Crystal record: NaHTa2O6 (R3)

This crystal was modelled from LiHTa2O6 (R3; itself made from LiNbO3 by substitution) by replacing Li by Na.

VASP relaxed the cell in PBE, with PBE PAW potentials (H, O, Na_pv, Ta_pv), a 520 eV cutoff, Gaussian smearing of 0.02 eV. That geometry also served for the hybrid PBE0@PBE (GPAW). A copy was also relaxed with the machine-learned potential SevenNet-l3i5.

Computing times, on virtual CPUs of a shared server
Method | k-points | One run
PBE (VASP) | 6×6×6 | not given
PBE0@PBE (GPAW) | 3×3×3 | 3.3 min on 2 CPUs
SevenNet-l3i5 | n/a | under 1 s on 1 CPU
One run is the wall time to compute the 10-atom cell from scratch, at fixed geometry with those k-points, plus any analysis of its bands, orbitals and charges, which differs between methods.

A machine-learned potential finds that this structure, once disturbed, distorts and gains at least 221 meV per atom.

Trigonal, R3 (No. 146, hexagonal axes), with a = 5.165 Å, c = 16.750 Å
H 3a (0, 0, 0.4262)
Na 3a (0, 0, 0.6390)
O 9b (0.3204, 0.0388, 0.2231), 9b (0.0152, 0.6613, 0.0942)
Ta 3a (0, 0, 0.1457), 3a (0, 0, 0.8372)

Na has 6 O at 2.39 to 2.69 Å; Ta has 6 O at 1.89 to 2.17 Å; H has 3 O at 1.63 Å.

Property | Method and value
Band gap (eV) | PBE gives 3.69, PBE0@PBE gives 6.16
Formation energy (eV/atom) | PBE gives −2.216, SevenNet-l3i5 gives −2.214
Volume per atom (Å³) | PBE gives 12.90, SevenNet-l3i5 gives 12.77

In PBE the gap is indirect; the valence edge is mainly O p; the conduction edge is mainly Ta d.

At 0 K, SevenNet-l3i5 finds it unstable, with imaginary vibration at the zone centre (down to 1415i cm⁻¹).